Relaxed structures: Zr2Fe2Al

A uniaxial stress strained Zr2Fe2Al along [100]. Positive strain is tensile. Indices refer to the conventional cell of the ordered crystal (Immm). The atoms and the rest of the lattice relaxed, so that the only stress is the imposed one.

Zr2Fe2Al (Immm), relaxed in PBEsol (our DFT code):
{"group": "Immm", "cell": {"a": 4.021, "b": 5.138, "c": 7.612}, "sites": [["Al", "2b", 0, 0.5, 0.5], ["Fe", "4g", 0, 0.2928, 0], ["Zr", "4i", 0, 0, 0.2891]]}

Zr2Fe2Al (Immm), relaxed in HSE06 (our DFT code):
{"group": "Immm", "cell": {"a": 4.142, "b": 5.141, "c": 7.496}, "sites": [["Al", "2b", 0, 0.5, 0.5], ["Fe", "4g", 0, 0.2972, 0], ["Zr", "4i", 0, 0, 0.2865]]}

Zr2Fe2Al (Immm), relaxed in HSE12 (our DFT code):
{"group": "Immm", "cell": {"a": 4.156, "b": 5.148, "c": 7.443}, "sites": [["Al", "2b", 0, 0.5, 0.5], ["Fe", "4g", 0, 0.2973, 0], ["Zr", "4i", 0, 0, 0.2865]]}

Zr2Fe2Al (Immm), relaxed in LDA (SIESTA):
{"group": "Immm", "cell": {"a": 3.981, "b": 5.1, "c": 7.561}, "sites": [["Al", "2b", 0, 0.5, 0.5], ["Fe", "4g", 0, 0.2914, 0], ["Zr", "4i", 0, 0, 0.2893]]}

Zr2Fe2Al (Immm), -3% uniaxial strain along [100], relaxed in r2SCAN (our DFT code):
{"group": "Immm", "cell": {"a": 3.957, "b": 5.193, "c": 7.779}, "sites": [["Al", "2b", 0, 0.5, 0.5], ["Fe", "4g", 0, 0.2962, 0], ["Zr", "4i", 0, 0, 0.2894]]}

Zr2Fe2Al (Immm), -3% uniaxial strain along [100], relaxed in PBEsol (our DFT code):
{"group": "Immm", "cell": {"a": 3.901, "b": 5.176, "c": 7.737}, "sites": [["Al", "2b", 0, 0.5, 0.5], ["Fe", "4g", 0, 0.2936, 0], ["Zr", "4i", 0, 0, 0.2902]]}

Zr2Fe2Al (Immm), -3% uniaxial strain along [100], relaxed in HSE06 (our DFT code):
{"group": "Immm", "cell": {"a": 4.018, "b": 5.169, "c": 7.611}, "sites": [["Al", "2b", 0, 0.5, 0.5], ["Fe", "4g", 0, 0.2984, 0], ["Zr", "4i", 0, 0, 0.2876]]}

Zr2Fe2Al (Immm), -3% uniaxial strain along [100], relaxed in HSE12 (our DFT code):
{"group": "Immm", "cell": {"a": 4.032, "b": 5.173, "c": 7.554}, "sites": [["Al", "2b", 0, 0.5, 0.5], ["Fe", "4g", 0, 0.2985, 0], ["Zr", "4i", 0, 0, 0.2875]]}

Zr2Fe2Al (Immm), -1.5% uniaxial strain along [100], relaxed in r2SCAN (our DFT code):
{"group": "Immm", "cell": {"a": 4.018, "b": 5.174, "c": 7.718}, "sites": [["Al", "2b", 0, 0.5, 0.5], ["Fe", "4g", 0, 0.2959, 0], ["Zr", "4i", 0, 0, 0.2887]]}

Zr2Fe2Al (Immm), -1.5% uniaxial strain along [100], relaxed in PBEsol (our DFT code):
{"group": "Immm", "cell": {"a": 3.961, "b": 5.156, "c": 7.673}, "sites": [["Al", "2b", 0, 0.5, 0.5], ["Fe", "4g", 0, 0.2932, 0], ["Zr", "4i", 0, 0, 0.2896]]}

Zr2Fe2Al (Immm), -1.5% uniaxial strain along [100], relaxed in HSE06 (our DFT code):
{"group": "Immm", "cell": {"a": 4.081, "b": 5.154, "c": 7.551}, "sites": [["Al", "2b", 0, 0.5, 0.5], ["Fe", "4g", 0, 0.2978, 0], ["Zr", "4i", 0, 0, 0.2871]]}

Zr2Fe2Al (Immm), -1.5% uniaxial strain along [100], relaxed in HSE12 (our DFT code):
{"group": "Immm", "cell": {"a": 4.094, "b": 5.161, "c": 7.496}, "sites": [["Al", "2b", 0, 0.5, 0.5], ["Fe", "4g", 0, 0.2979, 0], ["Zr", "4i", 0, 0, 0.287]]}

Zr2Fe2Al (Immm), +1.5% uniaxial strain along [100], relaxed in r2SCAN (our DFT code):
{"group": "Immm", "cell": {"a": 4.141, "b": 5.142, "c": 7.601}, "sites": [["Al", "2b", 0, 0.5, 0.5], ["Fe", "4g", 0, 0.2954, 0], ["Zr", "4i", 0, 0, 0.2876]]}

Zr2Fe2Al (Immm), +1.5% uniaxial strain along [100], relaxed in PBEsol (our DFT code):
{"group": "Immm", "cell": {"a": 4.082, "b": 5.121, "c": 7.553}, "sites": [["Al", "2b", 0, 0.5, 0.5], ["Fe", "4g", 0, 0.2925, 0], ["Zr", "4i", 0, 0, 0.2886]]}

Zr2Fe2Al (Immm), +1.5% uniaxial strain along [100], relaxed in HSE06 (our DFT code):
{"group": "Immm", "cell": {"a": 4.205, "b": 5.128, "c": 7.441}, "sites": [["Al", "2b", 0, 0.5, 0.5], ["Fe", "4g", 0, 0.2967, 0], ["Zr", "4i", 0, 0, 0.286]]}

Zr2Fe2Al (Immm), +1.5% uniaxial strain along [100], relaxed in HSE12 (our DFT code):
{"group": "Immm", "cell": {"a": 4.219, "b": 5.135, "c": 7.391}, "sites": [["Al", "2b", 0, 0.5, 0.5], ["Fe", "4g", 0, 0.2967, 0], ["Zr", "4i", 0, 0, 0.2861]]}

Zr2Fe2Al (Immm), +3% uniaxial strain along [100], relaxed in r2SCAN (our DFT code):
{"group": "Immm", "cell": {"a": 4.202, "b": 5.129, "c": 7.547}, "sites": [["Al", "2b", 0, 0.5, 0.5], ["Fe", "4g", 0, 0.2951, 0], ["Zr", "4i", 0, 0, 0.2871]]}

Zr2Fe2Al (Immm), +3% uniaxial strain along [100], relaxed in PBEsol (our DFT code):
{"group": "Immm", "cell": {"a": 4.142, "b": 5.107, "c": 7.496}, "sites": [["Al", "2b", 0, 0.5, 0.5], ["Fe", "4g", 0, 0.292, 0], ["Zr", "4i", 0, 0, 0.2882]]}

Zr2Fe2Al (Immm), +3% uniaxial strain along [100], relaxed in HSE06 (our DFT code):
{"group": "Immm", "cell": {"a": 4.267, "b": 5.117, "c": 7.392}, "sites": [["Al", "2b", 0, 0.5, 0.5], ["Fe", "4g", 0, 0.2962, 0], ["Zr", "4i", 0, 0, 0.2856]]}

Zr2Fe2Al (Immm), +3% uniaxial strain along [100], relaxed in HSE12 (our DFT code):
{"group": "Immm", "cell": {"a": 4.281, "b": 5.125, "c": 7.343}, "sites": [["Al", "2b", 0, 0.5, 0.5], ["Fe", "4g", 0, 0.2963, 0], ["Zr", "4i", 0, 0, 0.2857]]}

Zr2Fe2Al (Immm), +3% uniaxial strain along [100], relaxed in LDA (SIESTA):
{"group": "Immm", "cell": {"a": 4.101, "b": 5.069, "c": 7.445}, "sites": [["Al", "2b", 0, 0.5, 0.5], ["Fe", "4g", 0, 0.2906, 0], ["Zr", "4i", 0, 0, 0.2886]]}

Zr2Fe2Al (Immm), +3% uniaxial strain along [100], other dimensions held, relaxed in r2SCAN (our DFT code):
{"group": "Immm", "cell": {"a": 4.202, "b": 5.157, "c": 7.658}, "sites": [["Al", "2b", 0, 0.5, 0.5], ["Fe", "4g", 0, 0.296, 0], ["Zr", "4i", 0, 0, 0.287]]}

Zr2Fe2Al (Immm), +3% uniaxial strain along [100], other dimensions held, relaxed in PBEsol (our DFT code):
{"group": "Immm", "cell": {"a": 4.142, "b": 5.138, "c": 7.612}, "sites": [["Al", "2b", 0, 0.5, 0.5], ["Fe", "4g", 0, 0.2932, 0], ["Zr", "4i", 0, 0, 0.2881]]}

Zr2Fe2Al (Immm), +3% uniaxial strain along [100], other dimensions held, relaxed in HSE06 (our DFT code):
{"group": "Immm", "cell": {"a": 4.267, "b": 5.14, "c": 7.496}, "sites": [["Al", "2b", 0, 0.5, 0.5], ["Fe", "4g", 0, 0.2967, 0], ["Zr", "4i", 0, 0, 0.2855]]}

Zr2Fe2Al (Immm), +3% uniaxial strain along [100], other dimensions held, relaxed in HSE12 (our DFT code):
{"group": "Immm", "cell": {"a": 4.281, "b": 5.147, "c": 7.443}, "sites": [["Al", "2b", 0, 0.5, 0.5], ["Fe", "4g", 0, 0.2967, 0], ["Zr", "4i", 0, 0, 0.2855]]}
